PbMnTi2O6 (P4/mmm)

This crystal was derived from PbSnZr2O6 (Pmmm; itself made from PbTiO3 by substitution) by replacing Zr by Ti, then replacing Sn by Mn.

Method
Our DFT code relaxed the cell in PBEsol, with our DFT code's soft PAW datasets, plane waves to 420 eV, Gaussian smearing of 0.02 eV. That geometry also served for PBE+U (VASP; U = 4.2 eV on Ti d, U = 4 eV on Mn d). A copy was also relaxed with the machine-learned potential MACE-MPA-0.

Computing times, on virtual CPUs of a shared Intel Xeon (Granite Rapids) server
Method | k-points | One run
PBEsol (our DFT code) | 7×7×3 | 39 s on 1 CPU
PBE+U (VASP) | 7×7×3 | not given
r2SCAN (VASP) | 7×7×3 | not given
MACE-MPA-0 | n/a | under 1 s on 1 CPU
One run is the wall time to compute the 10-atom cell from scratch, at fixed geometry with those k-points, plus any analysis of its bands, orbitals and charges, which differs between methods.

A machine-learned potential finds that this structure, once disturbed, distorts and gains at least 91 meV per atom. Spin-orbit coupling is left out of the properties listed below, though the crystal holds Pb. The formation energy's elemental references include antiferromagnetic fcc Mn. Bulk PbMnTi2O6 was computed with parallel spins. At its relaxed geometry under PBEsol, the lower of two antiparallel starts ends within 15 meV per magnetic atom, so the true order is left open.

Structure
The crystal is tetragonal (P4/mmm). Its primitive cell in extended XYZ format, in Å:
10
Lattice="3.8629 0 0 0 3.8629 0 0 0 7.71" pbc="T T T"
O 1.931 1.931 0
O 1.931 0 1.811
O 0 1.931 1.811
O 1.931 1.931 3.855
O 1.931 0 5.899
O 0 1.931 5.899
Ti 1.931 1.931 1.864
Ti 1.931 1.931 5.846
Mn 0 0 0
Pb 0 0 3.855

Properties
Band gap (eV): PBEsol gives 1.62, PBE+U gives 2.28
Formation energy (eV/atom): PBEsol gives −2.211
Spin moment per atom (μB): PBEsol gives 0.50, PBE+U gives 0.50
Volume per atom (Å³): PBEsol gives 11.51, MACE-MPA-0 gives 12.16

In PBEsol the valence edge is mainly O p; the conduction edge is mainly Ti d and Mn d.

Stability
At 0 K, PBEsol finds it unstable, with imaginary vibration at the zone centre (down to 195i cm⁻¹).